Computed properties of TiNb3Co4 (P4/mmm)

This crystal was modelled from TiNb3Ru4 (P4/mmm; itself made from NbRu by substitution) by replacing Ru by Co.

How was it computed?
PBE: plane-wave DFT (GPAW), gave the structure
PET-OMat-S: machine-learned potential, relaxed for itself
MS2: meta-GGA DFT (VASP), at the PBE geometry

Computing times, on virtual CPUs of a shared server
Method | k-points | One run
PBE (GPAW) | 6×6×12 | 3.6 min on 8 CPUs
MS2 (VASP) | 6×6×12 | not given
PET-OMat-S | n/a | under 1 s on 1 CPU
One run is the wall time to compute the 8-atom cell from scratch, at fixed geometry with those k-points, plus any analysis of its bands, orbitals and charges, which differs between methods.

The density of states is a broadened average over interpolated bands, and can be 20% or more from the value at the Fermi level itself. The spins were started parallel, and another order may lie lower.

Where are the atoms?
The crystal is tetragonal (P4/mmm). Its primitive cell in JSON:
{"lattice_angstrom": [[-6.1236, 0.0, 0.0], [0.0, -6.1236, 0.0], [0.0, 0.0, 3.0484]], "species": ["Ti", "Nb", "Nb", "Nb", "Co", "Co", "Co", "Co"], "fractional": [[0.0, 0.0, 0.0], [0.0, 0.5, 0.0], [0.5, 0.5, 0.0], [0.5, 0.0, 0.0], [0.2428, 0.7572, 0.5], [0.2428, 0.2428, 0.5], [0.7572, 0.7572, 0.5], [0.7572, 0.2428, 0.5]]}

What does the calculation predict?
Property | PBE | PET-OMat-S | MS2
Formation energy (eV/atom) | −0.144 | −0.129 | n/a
Spin moment per atom (μB) | 0.78 | n/a | 0.86
Volume per atom (Å³) | 14.29 | 14.34 | n/a
Bulk modulus (GPa) | n/a | 167 | n/a
Density of states at E_F (states/eV per atom) | 0.87 | n/a | 0.57

It has no band gap in PBE, and the states at the Fermi level are mainly Co d and Nb d.

What is known of its stability?
At 0 K, PET-OMat-S finds no imaginary vibration in a supercell of 16 atoms.